HfSn7B4N4 (Cm)

HfSn7B4N4 was derived from Hf2BN (Cmcm) by replacing 87.5% of the Hf by Sn in an ordered pattern.

How was it computed?
We optimised the atoms and lattice with plane-wave PBEsol in VASP, keeping the symmetry. For comparison we relaxed it with the machine-learned potential PET-OMat-S.

Computing times, on virtual CPUs of a shared Intel Xeon server
Method | k-points | One run
PBEsol (VASP) | 7×7×3 | 2.8 min on 6 CPUs
r2SCAN (VASP) | 7×7×3 | 6.6 min on 6 CPUs
MS0 (VASP) | 7×7×3 | 6.3 min on 6 CPUs
PET-OMat-S | n/a | under 1 s on 1 CPU
One run is the wall time to compute the 16-atom cell from scratch, at fixed geometry with those k-points, plus any analysis of its bands, orbitals and charges, which differs between methods.

An atom moved by 0.9 Å as the cell relaxed, so its bonds may not be those that it was built with. The cell's proportions changed by 40% as it relaxed. The density of states is a broadened average over interpolated bands, and can be 20% or more from the value at the Fermi level itself.

What does the calculation predict?
Formation energy (eV/atom): PBEsol gives 0.162, PET-OMat-S gives 0.211
Volume per atom (Å³): PBEsol gives 16.18, PET-OMat-S gives 17.25
Bulk modulus (GPa): PET-OMat-S gives 37
Density of states within 0.4 eV of E_F (states/eV per atom): PBEsol gives 0.27

It has no band gap in PBEsol.

What is known of its stability?
At 0 K, PET-OMat-S finds it unstable, with imaginary vibration in a supercell of 64 atoms (down to 58i cm⁻¹). In PBEsol it is unstable against its elements.

Where are the atoms?
The crystal is monoclinic (Cm). Its primitive cell in extended XYZ format, in Å:
16
Lattice="-3.261 -0.0124 3.1098 3.261 0.0124 3.1098 1.666 12.7669 0" pbc="T T T"
B 1.616 0.277 3.887
B -1.645 0.264 3.888
B 3.314 12.696 2.332
B -0.009 12.69 2.332
N -0.055 4.687 0.783
N -0.055 4.687 3.882
N 1.594 7.236 2.332
N 1.501 6.972 5.442
Sn -0.029 2.26 0.771
Sn -0.029 2.26 3.893
Sn 1.652 10.968 2.332
Sn 1.66 10.867 5.442
Sn 0.322 8.066 0.754
Sn 0.322 8.066 3.911
Sn 1.591 5.154 2.332
Hf -1.684 4.974 2.332